Relaxed structures: InGaO3

A uniaxial stress strained InGaO3 along [010]. Positive strain is tensile. Indices refer to the conventional cell of the ordered crystal (Cm). The atoms and the rest of the lattice relaxed, so that the only stress is the imposed one.

InGaO3 (Cm), -1.5% uniaxial strain along [010], relaxed in PBEsol (VASP):
{"group": "Cm", "cell": {"a": 12.615, "b": 3.182, "c": 6.026, "beta": 98.75}, "sites": [["Ga", "2a", 0.098, 0, 0.81], ["Ga", "2a", 0.1568, 0.5, 0.3205], ["In", "2a", 0.3449, 0, 0.6458], ["In", "2a", 0.4245, 0.5, 0.1631], ["O", "2a", 0.0038, 0.5, 0.3193], ["O", "2a", 0.0146, 0.5, 0.7967], ["O", "2a", 0.1502, 0, 0.1174], ["O", "2a", 0.167, 0, 0.5596], ["O", "2a", 0.3149, 0.5, 0.3979], ["O", "2a", 0.3253, 0.5, 0.8697]]}

InGaO3 (Cm), -0.75% uniaxial strain along [010], relaxed in PBEsol (VASP):
{"group": "Cm", "cell": {"a": 12.569, "b": 3.206, "c": 6.025, "beta": 98.86}, "sites": [["Ga", "2a", 0.0979, 0, 0.8099], ["Ga", "2a", 0.1567, 0.5, 0.3206], ["In", "2a", 0.3451, 0, 0.6459], ["In", "2a", 0.4248, 0.5, 0.1637], ["O", "2a", 0.0033, 0.5, 0.319], ["O", "2a", 0.0152, 0.5, 0.796], ["O", "2a", 0.1492, 0, 0.1181], ["O", "2a", 0.1669, 0, 0.5594], ["O", "2a", 0.3149, 0.5, 0.3985], ["O", "2a", 0.3259, 0.5, 0.8689]]}

InGaO3 (Cm), +0.75% uniaxial strain along [010], relaxed in PBEsol (VASP):
{"group": "Cm", "cell": {"a": 12.467, "b": 3.254, "c": 6.026, "beta": 99.04}, "sites": [["Ga", "2a", 0.0978, 0, 0.81], ["Ga", "2a", 0.1564, 0.5, 0.3211], ["In", "2a", 0.3454, 0, 0.6457], ["In", "2a", 0.4257, 0.5, 0.1643], ["O", "2a", 0.0023, 0.5, 0.3187], ["O", "2a", 0.0165, 0.5, 0.7952], ["O", "2a", 0.1472, 0, 0.1194], ["O", "2a", 0.1666, 0, 0.5593], ["O", "2a", 0.3149, 0.5, 0.3992], ["O", "2a", 0.3272, 0.5, 0.867]]}

InGaO3 (Cm), +1.5% uniaxial strain along [010], relaxed in PBEsol (VASP):
{"group": "Cm", "cell": {"a": 12.413, "b": 3.278, "c": 6.026, "beta": 99.1}, "sites": [["Ga", "2a", 0.0978, 0, 0.8102], ["Ga", "2a", 0.1562, 0.5, 0.3216], ["In", "2a", 0.3457, 0, 0.6454], ["In", "2a", 0.4263, 0.5, 0.1643], ["O", "2a", 0.0016, 0.5, 0.3189], ["O", "2a", 0.0172, 0.5, 0.795], ["O", "2a", 0.146, 0, 0.1202], ["O", "2a", 0.1665, 0, 0.5593], ["O", "2a", 0.3148, 0.5, 0.3993], ["O", "2a", 0.3279, 0.5, 0.8659]]}

InGaO3 (Cm), +1.5% uniaxial strain along [010], other dimensions held, relaxed in PBEsol (VASP):
{"group": "Cm", "cell": {"a": 12.519, "b": 3.278, "c": 6.025, "beta": 98.96}, "sites": [["Ga", "2a", 0.0963, 0, 0.8089], ["Ga", "2a", 0.1565, 0.5, 0.3201], ["In", "2a", 0.3446, 0, 0.6476], ["In", "2a", 0.4263, 0.5, 0.167], ["O", "2a", 0.0028, 0.5, 0.317], ["O", "2a", 0.0164, 0.5, 0.7928], ["O", "2a", 0.1466, 0, 0.1186], ["O", "2a", 0.1668, 0, 0.5597], ["O", "2a", 0.3146, 0.5, 0.4002], ["O", "2a", 0.3291, 0.5, 0.8682]]}
